Relaxed structures: Cu2AlGaO4

One point defect at a time was put into Cu2AlGaO4: Cu-on-Ga antisite; Cu-on-Al antisite; Ga-on-Al antisite. The perfect cell has 32 atoms. Its lattice was held, and the atoms relaxed.

A neutral Cu-on-Ga antisite in Cu2AlGaO4 (P-3m1), 32-atom cell, spin-polarized, relaxed in PBE (VASP):
{"group": "P-3m1", "cell": {"a": 5.901, "c": 11.503}, "sites": [["Al", "1a", 0, 0, 0], ["Al", "3e", 0, 0.5, 0], ["Cu", "1b", 0, 0, 0.5], ["Cu", "2d", "1/3", "2/3", 0.2463], ["Cu", "6i", 0.1692, 0.3384, 0.7529], ["Ga", "3f", 0, 0.5, 0.5], ["O", "2d", "1/3", "2/3", 0.0826], ["O", "2d", "1/3", "2/3", 0.4083], ["O", "6i", 0.1666, 0.3333, 0.917], ["O", "6i", 0.1695, 0.3389, 0.5921]]}

A neutral Cu-on-Al antisite in Cu2AlGaO4 (P-3m1), 32-atom cell, spin-polarized, relaxed in PBE (VASP):
{"group": "P-3m1", "cell": {"a": 5.901, "c": 11.503}, "sites": [["Al", "3e", 0, 0.5, 0], ["Cu", "1a", 0, 0, 0], ["Cu", "2d", "1/3", "2/3", 0.2468], ["Cu", "6i", 0.1705, 0.3409, 0.7541], ["Ga", "1b", 0, 0, 0.5], ["Ga", "3f", 0, 0.5, 0.5], ["O", "2d", "1/3", "2/3", 0.0852], ["O", "2d", "1/3", "2/3", 0.4097], ["O", "6i", 0.1666, 0.3331, 0.5909], ["O", "6i", 0.1755, 0.351, 0.9148]]}
